Computed properties of TiMoGeC3 (P3m1)

This crystal was built from TiMoSiC3 (P3m1; itself made from SiC by substitution) by replacing Si by Ge.

r2SCAN: meta-GGA DFT (our DFT code), gave the structure
HSE06: hybrid DFT (our DFT code), relaxed for itself
PBEsol: plane-wave DFT (our DFT code), relaxed for itself

Computing times, on virtual CPUs of a shared AMD EPYC server
Method | k-points | One run
r2SCAN (our DFT code) | 11×11×2 | 64 s on 1 CPU
PBEsol (our DFT code) | 11×11×2 | 37 s on 1 CPU
LAK (VASP) | 11×11×2 | not given
MS-B86bl (VASP) | 11×11×2 | not given
HSE06 (our DFT code) | 10×10×2 | 78 s on 4 CPUs
One run is the wall time to compute the 12-atom cell from scratch, at fixed geometry with those k-points, plus any analysis of its bands, orbitals and charges, which differs between methods.

The formation energy's elemental references include diamond-cubic C. HSE06 tends to make a metal's bands too wide and its moments too large, so a GGA is often nearer to measurement. The density of states is a broadened average over interpolated bands, and can be 20% or more from the value at the Fermi level itself.

The crystal is trigonal (P3m1). Its primitive cell in fractional coordinates:
a, b, c = 3.345, 3.345, 15.662 Å; α, β, γ = 90°, 90°, 120°
C 0 0 0.8759
C 0 0 0.3592
C 0.3333 0.6667 0.7048
C 0.6667 0.3333 0.2135
C 0.6667 0.3333 0.5344
C 0.3333 0.6667 0.0404
Ge 0.6667 0.3333 0.6676
Ge 0 0 0.0029
Ti 0.3333 0.6667 0.8388
Ti 0.3333 0.6667 0.1745
Mo 0.6667 0.3333 0.3457
Mo 0 0 0.4885

Property | r2SCAN | HSE06 | PBEsol
Formation energy (eV/atom) | 0.147 | 0.227 | 0.265
Volume per atom (Å³) | 12.65 | 12.48 | 12.47
Bulk modulus (GPa) | n/a | n/a | 188
Density of states within 0.4 eV of E_F (states/eV per atom) | 0.17 | 0.11 | 0.19
Shear modulus (GPa) | n/a | n/a | 67
Debye temperature from elasticity (K) | n/a | n/a | 497

It has no band gap in r2SCAN, and the states at the Fermi level are mainly Mo d and Ti d. It has none in HSE06 either.

At 0 K, r2SCAN finds no imaginary vibration at the zone centre. In r2SCAN it is unstable against its elements.